Relaxed structures: ScTaO4

A uniaxial stress strained ScTaO4 along [010]. Positive strain is tensile. The atoms and the rest of the lattice relaxed, so that the only stress is the imposed one.

ScTaO4 (P2/c), relaxed in r2SCAN+SOC (our DFT code):
{"group": "P2/c", "cell": {"a": 4.806, "b": 5.689, "c": 5.11, "beta": 91.42}, "sites": [["O", "4g", 0.2357, 0.1159, 0.0944], ["O", "4g", 0.2824, 0.3932, 0.5646], ["Sc", "2e", 0, 0.1768, 0.75], ["Ta", "2f", 0.5, 0.3224, 0.25]]}

ScTaO4 (P2/c), relaxed in HSE12s+SOC (our DFT code):
{"group": "P2/c", "cell": {"a": 4.787, "b": 5.657, "c": 5.094, "beta": 91.49}, "sites": [["O", "4g", 0.2353, 0.1168, 0.0952], ["O", "4g", 0.2838, 0.3933, 0.5649], ["Sc", "2e", 0, 0.1753, 0.75], ["Ta", "2f", 0.5, 0.3235, 0.25]]}

ScTaO4 (P2/c), relaxed in vdW-DF-cx (SIESTA):
{"group": "P2/c", "cell": {"a": 4.811, "b": 5.669, "c": 5.104, "beta": 91.57}, "sites": [["O", "4g", 0.2358, 0.1114, 0.0925], ["O", "4g", 0.2802, 0.396, 0.5625], ["Sc", "2e", 0, 0.181, 0.75], ["Ta", "2f", 0.5, 0.3196, 0.25]]}

ScTaO4 (P2/c), -1% uniaxial strain along [010], relaxed in r2SCAN (our DFT code):
{"group": "P2/c", "cell": {"a": 4.83, "b": 5.633, "c": 5.116, "beta": 91.56}, "sites": [["O", "4g", 0.2355, 0.1143, 0.0938], ["O", "4g", 0.2828, 0.3936, 0.5632], ["Sc", "2e", 0, 0.1788, 0.75], ["Ta", "2f", 0.5, 0.321, 0.25]]}

ScTaO4 (P2/c), -1% uniaxial strain along [010], relaxed in PBEsol (our DFT code):
{"group": "P2/c", "cell": {"a": 4.821, "b": 5.614, "c": 5.099, "beta": 91.55}, "sites": [["O", "4g", 0.2346, 0.1132, 0.0931], ["O", "4g", 0.2824, 0.3937, 0.5638], ["Sc", "2e", 0, 0.1788, 0.75], ["Ta", "2f", 0.5, 0.3208, 0.25]]}

ScTaO4 (P2/c), -1% uniaxial strain along [010], relaxed in LDA (VASP):
{"group": "P2/c", "cell": {"a": 4.798, "b": 5.567, "c": 5.066, "beta": 91.48}, "sites": [["O", "4g", 0.2342, 0.1108, 0.0918], ["O", "4g", 0.2816, 0.395, 0.5639], ["Sc", "2e", 0, 0.1796, 0.75], ["Ta", "2f", 0.5, 0.3195, 0.25]]}

ScTaO4 (P2/c), -1% uniaxial strain along [010], relaxed in r2SCAN+SOC (our DFT code):
{"group": "P2/c", "cell": {"a": 4.829, "b": 5.632, "c": 5.116, "beta": 91.56}, "sites": [["O", "4g", 0.2355, 0.1143, 0.0938], ["O", "4g", 0.2828, 0.3936, 0.5632], ["Sc", "2e", 0, 0.1786, 0.75], ["Ta", "2f", 0.5, 0.3211, 0.25]]}

ScTaO4 (P2/c), -1% uniaxial strain along [010], relaxed in HSE06 (our DFT code):
{"group": "P2/c", "cell": {"a": 4.824, "b": 5.629, "c": 5.115, "beta": 91.57}, "sites": [["O", "4g", 0.2349, 0.1157, 0.0945], ["O", "4g", 0.2838, 0.393, 0.564], ["Sc", "2e", 0, 0.177, 0.75], ["Ta", "2f", 0.5, 0.3223, 0.25]]}

ScTaO4 (P2/c), -1% uniaxial strain along [010], relaxed in HSE12s+SOC (our DFT code):
{"group": "P2/c", "cell": {"a": 4.81, "b": 5.6, "c": 5.099, "beta": 91.61}, "sites": [["O", "4g", 0.235, 0.1153, 0.0945], ["O", "4g", 0.2841, 0.3936, 0.5635], ["Sc", "2e", 0, 0.177, 0.75], ["Ta", "2f", 0.5, 0.3222, 0.25]]}

ScTaO4 (P2/c), -1% uniaxial strain along [010], relaxed in vdW-DF-cx (SIESTA):
{"group": "P2/c", "cell": {"a": 4.836, "b": 5.612, "c": 5.107, "beta": 91.74}, "sites": [["O", "4g", 0.2355, 0.1095, 0.0918], ["O", "4g", 0.2804, 0.3968, 0.5606], ["Sc", "2e", 0, 0.1834, 0.75], ["Ta", "2f", 0.5, 0.3179, 0.25]]}

ScTaO4 (P2/c), -2% uniaxial strain along [010], relaxed in r2SCAN (our DFT code):
{"group": "P2/c", "cell": {"a": 4.853, "b": 5.576, "c": 5.121, "beta": 91.71}, "sites": [["O", "4g", 0.2352, 0.1126, 0.0931], ["O", "4g", 0.283, 0.3942, 0.5616], ["Sc", "2e", 0, 0.1808, 0.75], ["Ta", "2f", 0.5, 0.3195, 0.25]]}

ScTaO4 (P2/c), -2% uniaxial strain along [010], relaxed in PBEsol (our DFT code):
{"group": "P2/c", "cell": {"a": 4.845, "b": 5.557, "c": 5.103, "beta": 91.7}, "sites": [["O", "4g", 0.2343, 0.1115, 0.0924], ["O", "4g", 0.2827, 0.3943, 0.5621], ["Sc", "2e", 0, 0.1809, 0.75], ["Ta", "2f", 0.5, 0.3192, 0.25]]}

ScTaO4 (P2/c), -2% uniaxial strain along [010], relaxed in LDA (VASP):
{"group": "P2/c", "cell": {"a": 4.823, "b": 5.51, "c": 5.069, "beta": 91.64}, "sites": [["O", "4g", 0.234, 0.1088, 0.0908], ["O", "4g", 0.2817, 0.3959, 0.5619], ["Sc", "2e", 0, 0.1822, 0.75], ["Ta", "2f", 0.5, 0.3176, 0.25]]}

ScTaO4 (P2/c), -2% uniaxial strain along [010], relaxed in r2SCAN+SOC (our DFT code):
{"group": "P2/c", "cell": {"a": 4.852, "b": 5.575, "c": 5.12, "beta": 91.71}, "sites": [["O", "4g", 0.2352, 0.1126, 0.0931], ["O", "4g", 0.2831, 0.3941, 0.5616], ["Sc", "2e", 0, 0.1806, 0.75], ["Ta", "2f", 0.5, 0.3197, 0.25]]}

ScTaO4 (P2/c), -2% uniaxial strain along [010], relaxed in HSE06 (our DFT code):
{"group": "P2/c", "cell": {"a": 4.847, "b": 5.572, "c": 5.12, "beta": 91.7}, "sites": [["O", "4g", 0.2346, 0.1141, 0.0938], ["O", "4g", 0.2842, 0.3934, 0.5625], ["Sc", "2e", 0, 0.1788, 0.75], ["Ta", "2f", 0.5, 0.321, 0.25]]}

ScTaO4 (P2/c), -2% uniaxial strain along [010], relaxed in HSE12s+SOC (our DFT code):
{"group": "P2/c", "cell": {"a": 4.833, "b": 5.543, "c": 5.104, "beta": 91.74}, "sites": [["O", "4g", 0.2347, 0.1136, 0.0938], ["O", "4g", 0.2844, 0.3941, 0.5621], ["Sc", "2e", 0, 0.1788, 0.75], ["Ta", "2f", 0.5, 0.3208, 0.25]]}

ScTaO4 (P2/c), -2% uniaxial strain along [010], relaxed in vdW-DF-cx (SIESTA):
{"group": "P2/c", "cell": {"a": 4.861, "b": 5.555, "c": 5.109, "beta": 91.92}, "sites": [["O", "4g", 0.2353, 0.1073, 0.0908], ["O", "4g", 0.2804, 0.3978, 0.5584], ["Sc", "2e", 0, 0.1863, 0.75], ["Ta", "2f", 0.5, 0.3159, 0.25]]}

ScTaO4 (P2/c), -3% uniaxial strain along [010], relaxed in r2SCAN (our DFT code):
{"group": "P2/c", "cell": {"a": 4.876, "b": 5.519, "c": 5.125, "beta": 91.87}, "sites": [["O", "4g", 0.235, 0.1107, 0.0923], ["O", "4g", 0.2831, 0.3949, 0.5597], ["Sc", "2e", 0, 0.1831, 0.75], ["Ta", "2f", 0.5, 0.3179, 0.25]]}

ScTaO4 (P2/c), -3% uniaxial strain along [010], relaxed in PBEsol (our DFT code):
{"group": "P2/c", "cell": {"a": 4.869, "b": 5.5, "c": 5.106, "beta": 91.87}, "sites": [["O", "4g", 0.2341, 0.1096, 0.0915], ["O", "4g", 0.2828, 0.3951, 0.5602], ["Sc", "2e", 0, 0.1834, 0.75], ["Ta", "2f", 0.5, 0.3175, 0.25]]}

ScTaO4 (P2/c), -3% uniaxial strain along [010], relaxed in LDA (VASP):
{"group": "P2/c", "cell": {"a": 4.847, "b": 5.454, "c": 5.07, "beta": 91.82}, "sites": [["O", "4g", 0.234, 0.1065, 0.0896], ["O", "4g", 0.2816, 0.3971, 0.5596], ["Sc", "2e", 0, 0.1853, 0.75], ["Ta", "2f", 0.5, 0.3155, 0.25]]}

ScTaO4 (P2/c), -3% uniaxial strain along [010], relaxed in r2SCAN+SOC (our DFT code):
{"group": "P2/c", "cell": {"a": 4.875, "b": 5.518, "c": 5.124, "beta": 91.88}, "sites": [["O", "4g", 0.235, 0.1108, 0.0923], ["O", "4g", 0.2832, 0.3949, 0.5597], ["Sc", "2e", 0, 0.1829, 0.75], ["Ta", "2f", 0.5, 0.3181, 0.25]]}

ScTaO4 (P2/c), -3% uniaxial strain along [010], relaxed in HSE06 (our DFT code):
{"group": "P2/c", "cell": {"a": 4.87, "b": 5.515, "c": 5.125, "beta": 91.84}, "sites": [["O", "4g", 0.2344, 0.1124, 0.0931], ["O", "4g", 0.2844, 0.3939, 0.561], ["Sc", "2e", 0, 0.1808, 0.75], ["Ta", "2f", 0.5, 0.3196, 0.25]]}

ScTaO4 (P2/c), -3% uniaxial strain along [010], relaxed in HSE12s+SOC (our DFT code):
{"group": "P2/c", "cell": {"a": 4.856, "b": 5.487, "c": 5.108, "beta": 91.87}, "sites": [["O", "4g", 0.2345, 0.1119, 0.0931], ["O", "4g", 0.2846, 0.3947, 0.5605], ["Sc", "2e", 0, 0.1809, 0.75], ["Ta", "2f", 0.5, 0.3193, 0.25]]}

ScTaO4 (P2/c), -3% uniaxial strain along [010], relaxed in vdW-DF-cx (SIESTA):
{"group": "P2/c", "cell": {"a": 4.885, "b": 5.498, "c": 5.11, "beta": 92.12}, "sites": [["O", "4g", 0.2353, 0.1049, 0.0897], ["O", "4g", 0.2802, 0.3991, 0.5559], ["Sc", "2e", 0, 0.1893, 0.75], ["Ta", "2f", 0.5, 0.3138, 0.25]]}

ScTaO4 (P2/c), -3% uniaxial strain along [010], other dimensions held, relaxed in r2SCAN (our DFT code):
{"group": "P2/c", "cell": {"a": 4.807, "b": 5.519, "c": 5.111, "beta": 91.42}, "sites": [["O", "4g", 0.2362, 0.1093, 0.0906], ["O", "4g", 0.2803, 0.3967, 0.5597], ["Sc", "2e", 0, 0.1824, 0.75], ["Ta", "2f", 0.5, 0.3174, 0.25]]}

ScTaO4 (P2/c), -3% uniaxial strain along [010], other dimensions held, relaxed in PBEsol (our DFT code):
{"group": "P2/c", "cell": {"a": 4.797, "b": 5.5, "c": 5.094, "beta": 91.41}, "sites": [["O", "4g", 0.2355, 0.1079, 0.0895], ["O", "4g", 0.2797, 0.3972, 0.5599], ["Sc", "2e", 0, 0.1828, 0.75], ["Ta", "2f", 0.5, 0.3168, 0.25]]}

ScTaO4 (P2/c), -3% uniaxial strain along [010], other dimensions held, relaxed in LDA (VASP):
{"group": "P2/c", "cell": {"a": 4.772, "b": 5.454, "c": 5.063, "beta": 91.34}, "sites": [["O", "4g", 0.2356, 0.1047, 0.0873], ["O", "4g", 0.2783, 0.3995, 0.5589], ["Sc", "2e", 0, 0.1846, 0.75], ["Ta", "2f", 0.5, 0.3149, 0.25]]}

ScTaO4 (P2/c), -3% uniaxial strain along [010], other dimensions held, relaxed in r2SCAN+SOC (our DFT code):
{"group": "P2/c", "cell": {"a": 4.805, "b": 5.518, "c": 5.11, "beta": 91.42}, "sites": [["O", "4g", 0.2361, 0.1094, 0.0906], ["O", "4g", 0.2803, 0.3966, 0.5598], ["Sc", "2e", 0, 0.1822, 0.75], ["Ta", "2f", 0.5, 0.3176, 0.25]]}

ScTaO4 (P2/c), -3% uniaxial strain along [010], other dimensions held, relaxed in HSE06 (our DFT code):
{"group": "P2/c", "cell": {"a": 4.801, "b": 5.515, "c": 5.109, "beta": 91.44}, "sites": [["O", "4g", 0.2355, 0.111, 0.0915], ["O", "4g", 0.2815, 0.3957, 0.5609], ["Sc", "2e", 0, 0.1803, 0.75], ["Ta", "2f", 0.5, 0.3191, 0.25]]}

ScTaO4 (P2/c), -3% uniaxial strain along [010], other dimensions held, relaxed in HSE12s+SOC (our DFT code):
{"group": "P2/c", "cell": {"a": 4.787, "b": 5.487, "c": 5.093, "beta": 91.48}, "sites": [["O", "4g", 0.2356, 0.1104, 0.0915], ["O", "4g", 0.2817, 0.3964, 0.5604], ["Sc", "2e", 0, 0.1805, 0.75], ["Ta", "2f", 0.5, 0.3188, 0.25]]}

ScTaO4 (P2/c), -3% uniaxial strain along [010], other dimensions held, relaxed in vdW-DF-cx (SIESTA):
{"group": "P2/c", "cell": {"a": 4.811, "b": 5.498, "c": 5.104, "beta": 91.57}, "sites": [["O", "4g", 0.2367, 0.1036, 0.0877], ["O", "4g", 0.2771, 0.4011, 0.5556], ["Sc", "2e", 0, 0.1882, 0.75], ["Ta", "2f", 0.5, 0.3134, 0.25]]}
